Crystal record: La2LuAlO6 (R-3)

La2LuAlO6 was derived from La2ScAlO6 (R-3; itself made from LaAlO3 by substitution) by replacing Sc by Lu.

How was it computed?
VASP relaxed the cell in PBE, with PBE PAW potentials (O, Al, La, Lu_3), a 520 eV cutoff, Gaussian smearing of 0.02 eV. That geometry also served for the hybrid HSE06 (VASP) and r2SCAN+rVV10 (VASP). A copy was also relaxed with the machine-learned potential SevenNet-0+D3(BJ).

Computing times, on virtual CPUs of a shared server
Method | k-points | One run
PBE (VASP) | 6×6×6 | 3.8 min on 1 CPU
r2SCAN+rVV10 (VASP) | 6×6×6 | 5.8 min on 2 CPUs
HSE06 (VASP) | 3×3×3 | 11 min on 2 CPUs
SevenNet-0+D3(BJ) | n/a | under 1 s on 1 CPU
One run is the wall time to compute the 10-atom cell from scratch, at fixed geometry with those k-points, plus any analysis of its bands, orbitals and charges, which differs between methods.

PBE (VASP): With the Lu_3 pseudopotential, Lu's bonds to O and F come out up to about 1% shorter than in all-electron runs with the same functional, and volumes up to 4% smaller.

Where are the atoms?
{"space_group": "R-3 (No. 148, hexagonal axes)", "abc_angstrom": [5.717, 5.717, 13.676], "angles": [90, 90, 120], "sites": [["O", "18f", 0.0978, 0.3584, 0.0855], ["Al", "3b", 0, 0, 0.5], ["Lu", "3a", 0, 0, 0], ["La", "6c", 0, 0, 0.2556]]}

La has 3 O at 2.40 Å; Lu has 6 O at 2.18 Å; Al has 6 O at 1.94 Å.

What does the calculation predict?
Property | Method and value
Band gap (eV) | PBE gives 4.38, HSE06 gives 6.36, r2SCAN+rVV10 gives 4.99
Formation energy (eV/atom) | PBE gives −3.403, SevenNet-0+D3(BJ) gives −3.531
Volume per atom (Å³) | PBE gives 12.90, SevenNet-0+D3(BJ) gives 12.66
Bulk modulus (GPa) | SevenNet-0+D3(BJ) gives 161
Harmonic-mean hole mass (m_e) | PBE gives 1.50

In PBE the gap is direct; the valence edge is mainly O p; the conduction edge is mainly La f.

What is known of its stability?
At 0 K, SevenNet-0+D3(BJ) finds no imaginary vibration in a supercell of 80 atoms.